Monoclinic V3CoIr2 from first principles

V3CoIr2 was modelled from VIr (P4/mmm) by replacing 33.3% of the Ir by Co in an ordered pattern.

How was it computed?
Structure relaxed by r2SCAN in our DFT code. Relaxed separately: the hybrid HSE06 (our DFT code) and PBEsol (our DFT code).

Computing times, on virtual CPUs of a shared AMD EPYC server
Method | k-points | One run
r2SCAN (our DFT code) | 11×11×8 | 2 min on 1 CPU
r2SCAN (VASP) | 11×11×8 | not given
PBEsol (our DFT code) | 11×11×8 | 84 s on 1 CPU
r2SCAN+rVV10 (our DFT code) | 11×11×8 | 57 s on 1 CPU
HSE12s (our DFT code) | 9×9×7 | 86 s on 6 CPUs
HSE06 (our DFT code) | 9×9×7 | 2.6 min on 6 CPUs
RPA@r2SCAN (VASP) | n/a | not given
One run is the wall time to compute the 6-atom cell from scratch, at fixed geometry with those k-points, plus any analysis of its bands, orbitals and charges, which differs between methods. The RPA's time for a cell covers about twenty starts of its program, on the primitive cell and several k-meshes, which count as one run.

A machine-learned potential finds that this structure, once disturbed, distorts and gains at least 6 meV per atom. The properties listed below are for a state with no moment on Co. HSE06 tends to make a metal's bands too wide and its moments too large, so a GGA is often nearer to measurement. The density of states is a broadened average over interpolated bands, and can be 20% or more from the value at the Fermi level itself.

What does the calculation predict?
Property | Method and value
Formation energy (eV/atom) | r2SCAN gives −0.387, HSE06 gives −0.331, PBEsol gives −0.392
Volume per atom (Å³) | r2SCAN gives 12.96, HSE06 gives 12.80, PBEsol gives 12.78
Bulk modulus (GPa) | PBEsol gives 280
Density of states within 0.4 eV of E_F (states/eV per atom) | r2SCAN gives 1.07, HSE06 gives 0.68, PBEsol gives 1.13
Shear modulus (GPa) | PBEsol gives 110
Debye temperature from elasticity (K) | PBEsol gives 416

It has no band gap in r2SCAN, and the states at the Fermi level are mainly V d. It has none in HSE12s or HSE06 either.

What is known of its stability?
At 0 K, r2SCAN finds no imaginary vibration at the zone centre. The RPA's numerical error is about 5 meV per atom in a crystal with a clear gap and 15 in one without, or at times three times that, so it doesn't resolve smaller differences. Its formation energies count from magnetic elements whose own energies can be 0.1 to 0.2 eV per atom off. In RPA@r2SCAN (VASP), at the r2SCAN geometry, this crystal's formation energy from the elements is −0.404 eV/atom.

Where are the atoms?
The crystal is monoclinic (C2/m). Its primitive cell in extended XYZ format, in Å:
6
Lattice="2.6829 -2.6829 0 -2.6839 -0.001 -3.5929 2.6901 2.6901 -3.5967" pbc="T T T"
V 0.024 0.024 -0.033
V -0.023 -0.023 -3.561
V 2.687 0.004 -3.595
Co 1.342 -1.341 -1.797
Ir 1.314 1.314 -1.799
Ir 1.378 1.378 -5.392